Relaxed structures: Zr3GeO8

A uniaxial stress strained Zr3GeO8 along [010]. Positive strain is tensile. Indices refer to the conventional cell of the ordered crystal (Immm). The atoms and the rest of the lattice relaxed, so that the only stress is the imposed one.

Zr3GeO8 (Immm), -2% uniaxial strain along [010], relaxed in PBE (VASP):
{"group": "Immm", "cell": {"a": 6.426, "b": 6.652, "c": 6.781}, "sites": [["Ge", "2a", 0, 0, 0], ["O", "4i", 0, 0, 0.2968], ["O", "4j", 0, 0.5, 0.1975], ["O", "8n", 0.2275, 0.1869, 0], ["Zr", "2b", 0, 0.5, 0.5], ["Zr", "4f", 0.2489, 0.5, 0]]}

Zr3GeO8 (Immm), -1% uniaxial strain along [010], relaxed in PBE (VASP):
{"group": "Immm", "cell": {"a": 6.406, "b": 6.72, "c": 6.785}, "sites": [["Ge", "2a", 0, 0, 0], ["O", "4i", 0, 0, 0.2965], ["O", "4j", 0, 0.5, 0.1972], ["O", "8n", 0.2282, 0.1872, 0], ["Zr", "2b", 0, 0.5, 0.5], ["Zr", "4f", 0.2488, 0.5, 0]]}

Zr3GeO8 (Immm), +1% uniaxial strain along [010], relaxed in PBE (VASP):
{"group": "Immm", "cell": {"a": 6.368, "b": 6.793, "c": 6.856}, "sites": [["Ge", "2a", 0, 0, 0], ["O", "4g", 0, 0.296, 0], ["O", "4h", 0, 0.1965, 0.5], ["O", "8m", 0.2295, 0, 0.1876], ["Zr", "2b", 0, 0.5, 0.5], ["Zr", "4f", 0.2488, 0, 0.5]]}

Zr3GeO8 (Immm), +2% uniaxial strain along [010], relaxed in PBE (VASP):
{"group": "Immm", "cell": {"a": 6.351, "b": 6.797, "c": 6.924}, "sites": [["Ge", "2a", 0, 0, 0], ["O", "4g", 0, 0.2958, 0], ["O", "4h", 0, 0.1962, 0.5], ["O", "8m", 0.2301, 0, 0.1876], ["Zr", "2b", 0, 0.5, 0.5], ["Zr", "4f", 0.2488, 0, 0.5]]}

Zr3GeO8 (Immm), +2% uniaxial strain along [010], other dimensions held, relaxed in PBE (VASP):
{"group": "Immm", "cell": {"a": 6.387, "b": 6.789, "c": 6.924}, "sites": [["Ge", "2a", 0, 0, 0], ["O", "4g", 0, 0.2962, 0], ["O", "4h", 0, 0.1959, 0.5], ["O", "8m", 0.2302, 0, 0.1875], ["Zr", "2b", 0, 0.5, 0.5], ["Zr", "4f", 0.2487, 0, 0.5]]}
